Relaxed structures: Pt3Ni4

The amount of Fe in Pt3Ni4 was varied, by putting it in place of one Ni atom (site 3 of 4) in cells of 28 and 7 atoms. In each cell the atoms and the lattice relaxed.

Pt3Ni4 (R3m), spin-polarized, relaxed in PBEsol:
{"group": "R3m", "cell": {"a": 2.655, "c": 43.826}, "sites": [["Ni", "3a", 0, 0, 0.1465], ["Ni", "3a", 0, 0, 0.5659], ["Ni", "3a", 0, 0, 0.7168], ["Ni", "3a", 0, 0, 0.8563], ["Pt", "3a", 0, 0, 0.0025], ["Pt", "3a", 0, 0, 0.2806], ["Pt", "3a", 0, 0, 0.4315]]}

Fe substituting for Ni (site 3 of 4) in Pt3Ni4 (R3m), 6.25% Fe, spin-polarized, relaxed in PBEsol:
{"group": "R3m", "cell": {"a": 5.309, "c": 43.91}, "sites": [["Fe", "3a", 0, 0, 0.8563], ["Ni", "3a", 0, 0, 0.1466], ["Ni", "3a", 0, 0, 0.5659], ["Ni", "3a", 0, 0, 0.7167], ["Ni", "9b", 0.0003, 0.5002, 0.5659], ["Ni", "9b", 0.0011, 0.5006, 0.7167], ["Ni", "9b", 0.1668, 0.3336, 0.1896], ["Ni", "9b", 0.1669, 0.3337, 0.4799], ["Pt", "3a", 0, 0, 0.0024], ["Pt", "3a", 0, 0, 0.2809], ["Pt", "3a", 0, 0, 0.4311], ["Pt", "9b", 0.0001, 0.5, 0.2806], ["Pt", "9b", 0.1667, 0.3334, 0.7648], ["Pt", "9b", 0.1667, 0.3334, 0.3358]]}

Fe substituting for Ni (site 3 of 4) in Pt3Ni4 (R3m), 25% Fe, spin-polarized, relaxed in PBEsol:
7
Lattice="-2.6603 0 0 1.3301 -2.3039 0 1.3301 0.768 14.6763" pbc="T T T"
Pt 0 -1.536 2.3
Ni -1.33 -0.768 4.433
Fe 0 0 6.328
Ni 0 -1.536 8.229
Pt 1.33 -0.768 10.377
Ni 0 0 12.48
Pt 0 -1.536 14.559
